Tetragonal La2CoVO6 from first principles

The starting structure is that of LaVO3 (Pm-3m), with 1/2 of the V replaced by Co in one ordered arrangement.

PBEsol: plane-wave DFT (VASP), gave the structure
PBE+U: plane-wave DFT (GPAW; U = 3.3 eV on Co 3d, U = 3.25 eV on V 3d), at the PBEsol geometry

Computing times, on virtual CPUs of a shared server
Method | k-points | One run
PBEsol (VASP) | 6×6×8 | not given
PBE+U (GPAW) | 6×6×8 | 9 min on 4 CPUs
One run is the wall time to compute the 10-atom cell from scratch, at fixed geometry with those k-points, plus any analysis of its bands, orbitals and charges, which differs between methods.

A machine-learned potential finds that this structure, once disturbed, distorts and gains at least 101 meV per atom. The density of states is a broadened average over interpolated bands, and can be 20% or more from the value at the Fermi level itself. PBEsol often misses the gap of magnetic compounds like this one. Bulk La2CoVO6 was computed with parallel spins. At its relaxed geometry under PBEsol, one antiparallel start ends about 40 meV per magnetic atom higher, and no other order was tried.

The crystal is tetragonal (P4/mmm). Its primitive cell in fractional coordinates:
a, b, c = 5.36, 5.36, 3.86 Å; α, β, γ = 90°, 90°, 90°
O 0.2499 0.2499 0
O 0.7501 0.2499 0
O 0 0 0.5
O 0.7501 0.7501 0
O 0.2499 0.7501 0
O 0.5 0.5 0.5
V 0.5 0.5 0
Co 0 0 0
La 0 0.5 0.5
La 0.5 0 0.5

Property | PBEsol | PBE+U
Formation energy (eV/atom) | −2.710 | n/a
Spin moment per atom (μB) | 0.19 | 0.54
Volume per atom (Å³) | 11.09 | n/a
Density of states at E_F (states/eV per atom) | 0.49 | 0.33

It has no band gap in PBEsol, and the states at the Fermi level are mainly V d and Co d.